Crystal record: Sc2Ru (P4/mmm)

This crystal was modelled from Hf2Ru (P4/mmm) by replacing Hf by Sc.

r2SCAN: meta-GGA DFT (VASP), gave the structure
PBEsol: plane-wave DFT (VASP), relaxed for itself
PET-OMAD-S: machine-learned potential, relaxed for itself
TASK: meta-GGA DFT (VASP), at the r2SCAN geometry

Computing times, on virtual CPUs of a shared Intel Xeon server
Method | k-points | One run
r2SCAN (VASP) | 11×11×3 | not given
r2SCAN (GPAW) | 11×11×3 | 4.3 min on 8 CPUs
PBEsol (VASP) | 11×11×3 | not given
rSCAN (VASP) | 11×11×3 | not given
TASK (VASP) | 11×11×3 | not given
PET-OMAD-S | n/a | under 1 s on 1 CPU
PBEsol+DMFT (w2dynamics) | 12×12×4 | not given
One run is the wall time to compute the 6-atom cell from scratch, at fixed geometry with those k-points, plus any analysis of its bands, orbitals and charges, which differs between methods. DMFT's k-points and times are for primitive cells, which can have fewer atoms, and one run covers its bands and all the iterations of its loop.

TASK is a meta-GGA for band gaps, whose exchange depends strongly on the kinetic energy density, with LDA correlation. The density of states is a broadened average over interpolated bands, and can be 20% or more from the value at the Fermi level itself.

The crystal is tetragonal, P4/mmm (No. 123), with a = 3.236 Å, c = 11.205 Å. Its sites are Ru 2h (1/2, 1/2, 0.1467); Sc 1a (0, 0, 0), 1d (1/2, 1/2, 1/2), 2g (0, 0, 0.2757).

At 0 K, PET-OMAD-S finds no imaginary vibration in a supercell of 24 atoms.

Property | Method and value
Formation energy (eV/atom) | r2SCAN gives −0.441, PBEsol gives −0.373, PET-OMAD-S gives −0.378
Volume per atom (Å³) | r2SCAN gives 19.55, PBEsol gives 18.77, PET-OMAD-S gives 18.75
Bulk modulus (GPa) | PET-OMAD-S gives 81
Density of states within 0.4 eV of E_F (states/eV per atom) | r2SCAN gives 0.85, PBEsol gives 0.92, TASK gives 0.74

It has no band gap in r2SCAN, and the states at the Fermi level are mainly Sc d. Dynamical mean-field theory (PBEsol+DMFT in w2dynamics; U = 4.7 eV and J = 0.62 eV on Ru d) describes the paramagnet at 600 K. Such results depend on U and J. The paramagnet is a Fermi liquid. It has a mass enhancement of 1.0 and no large unscreened d moment.